Relaxed structures: WHfS2Te2

Biaxial strain was applied to WHfS2Te2 in the (0001) plane. Positive strain is tensile. Indices refer to the conventional cell of the ordered crystal (P-6m2). The atoms and the rest of the lattice relaxed, so that the only stress is the imposed one.

WHfS2Te2 (P-6m2), -1% biaxial strain in the (0001) plane, relaxed in rev-vdW-DF2 (VASP):
{"group": "P-6m2", "cell": {"a": 3.487, "c": 13.158}, "sites": [["Hf", "1e", "2/3", "1/3", 0], ["S", "2h", "1/3", "2/3", 0.1197], ["Te", "2i", "2/3", "1/3", 0.3596], ["W", "1d", "1/3", "2/3", 0.5]]}

WHfS2Te2 (P-6m2), -0.5% biaxial strain in the (0001) plane, relaxed in rev-vdW-DF2 (VASP):
{"group": "P-6m2", "cell": {"a": 3.505, "c": 13.116}, "sites": [["Hf", "1e", "2/3", "1/3", 0], ["S", "2h", "1/3", "2/3", 0.1197], ["Te", "2i", "2/3", "1/3", 0.3597], ["W", "1d", "1/3", "2/3", 0.5]]}

WHfS2Te2 (P-6m2), +0.5% biaxial strain in the (0001) plane, relaxed in rev-vdW-DF2 (VASP):
{"group": "P-6m2", "cell": {"a": 3.54, "c": 13.03}, "sites": [["Hf", "1e", "2/3", "1/3", 0], ["S", "2h", "1/3", "2/3", 0.1197], ["Te", "2i", "2/3", "1/3", 0.36], ["W", "1d", "1/3", "2/3", 0.5]]}

WHfS2Te2 (P-6m2), +1% biaxial strain in the (0001) plane, relaxed in rev-vdW-DF2 (VASP):
{"group": "P-6m2", "cell": {"a": 3.558, "c": 12.994}, "sites": [["Hf", "1e", "2/3", "1/3", 0], ["S", "2h", "1/3", "2/3", 0.1197], ["Te", "2i", "2/3", "1/3", 0.3602], ["W", "1d", "1/3", "2/3", 0.5]]}

WHfS2Te2 (P-6m2), +1% biaxial strain in the (0001) plane, other dimensions held, relaxed in rev-vdW-DF2 (VASP):
{"group": "P-6m2", "cell": {"a": 3.558, "c": 13.075}, "sites": [["Hf", "1e", "2/3", "1/3", 0], ["S", "2h", "1/3", "2/3", 0.119], ["Te", "2i", "2/3", "1/3", 0.361], ["W", "1d", "1/3", "2/3", 0.5]]}
